Relaxed structures: Ga2AlSb3

In Ga2AlSb3, every Sb atom was replaced by P or As. Each began in the structure of Ga2AlSb3, and the atoms and the lattice relaxed within its symmetry.

Ga2AlP3 (Cm), relaxed in r2SCAN (VASP):
{"group": "Cm", "cell": {"a": 16.806, "b": 3.862, "c": 7.723, "beta": 103.29}, "sites": [["Al", "2a", 0.0001, 0, 0.4996], ["Al", "2a", 0.1668, 0.5, 0.8332], ["Ga", "2a", 0.1668, 0.5, 0.333], ["Ga", "2a", 0.3333, 0, 0.1666], ["Ga", "2a", 0.3334, 0, 0.6673], ["Ga", "2a", 0.4997, 0.5, 0.0005], ["P", "2a", 0.0833, 0.5, 0.0415], ["P", "2a", 0.0833, 0.5, 0.5414], ["P", "2a", 0.2498, 0, 0.8752], ["P", "2a", 0.2501, 0, 0.3751], ["P", "2a", 0.4165, 0.5, 0.2085], ["P", "2a", 0.4168, 0.5, 0.7082]]}

Ga2AlAs3 (Cm), relaxed in r2SCAN (VASP):
{"group": "Cm", "cell": {"a": 17.451, "b": 4.014, "c": 8.026, "beta": 103.29}, "sites": [["Al", "2a", 0.3332, 0, 0.1669], ["Al", "2a", 0.4998, 0.5, 0.5003], ["As", "2a", 0.0831, 0, 0.2919], ["As", "2a", 0.0834, 0, 0.7913], ["As", "2a", 0.2499, 0.5, 0.6249], ["As", "2a", 0.2504, 0.5, 0.125], ["As", "2a", 0.4166, 0, 0.9586], ["As", "2a", 0.4167, 0, 0.4582], ["Ga", "2a", 0.0002, 0, 0.9996], ["Ga", "2a", 0.1667, 0.5, 0.3326], ["Ga", "2a", 0.1668, 0.5, 0.8338], ["Ga", "2a", 0.3333, 0, 0.6669]]}
